Relaxed structures: EuO

One point defect at a time was put into EuO: O vacancy; Eu vacancy; H interstitial. The perfect cell has 32 atoms. Its lattice was held, and the atoms relaxed.

EuO (Fm-3m), spin-polarized, relaxed in PBEsol:
{"group": "Fm-3m", "cell": {"a": 4.965}, "sites": [["Eu", "4a", 0, 0, 0], ["O", "4b", 0, 0, 0.5]]}

A neutral O vacancy in EuO (Fm-3m), 32-atom cell, spin-polarized, relaxed in PBEsol:
{"group": "Im-3m", "cell": {"a": 9.93}, "sites": [["Eu", "8c", 0.25, 0.25, 0.25], ["Eu", "12d", 0, 0.25, 0.5], ["Eu", "12e", 0, 0, 0.257], ["O", "6b", 0, 0, 0.5], ["O", "24h", 0, 0.2503, 0.2503]]}

A neutral Eu vacancy in EuO (Fm-3m), 32-atom cell, spin-polarized, relaxed in PBEsol:
{"group": "Im-3m", "cell": {"a": 9.93}, "sites": [["Eu", "6b", 0, 0, 0.5], ["Eu", "24h", 0, 0.2456, 0.2456], ["O", "8c", 0.25, 0.25, 0.25], ["O", "12d", 0, 0.25, 0.5], ["O", "12e", 0, 0, 0.2648]]}

A neutral H interstitial in EuO (Fm-3m), 32-atom cell, spin-polarized, relaxed in PBEsol:
{"group": "I-43m", "cell": {"a": 9.93}, "sites": [["Eu", "8c", 0.1229, 0.1229, 0.8771], ["Eu", "24g", 0.1238, 0.3741, 0.6259], ["H", "2a", 0, 0, 0], ["O", "8c", 0.1357, 0.1357, 0.1357], ["O", "24g", 0.1236, 0.1236, 0.6269]]}
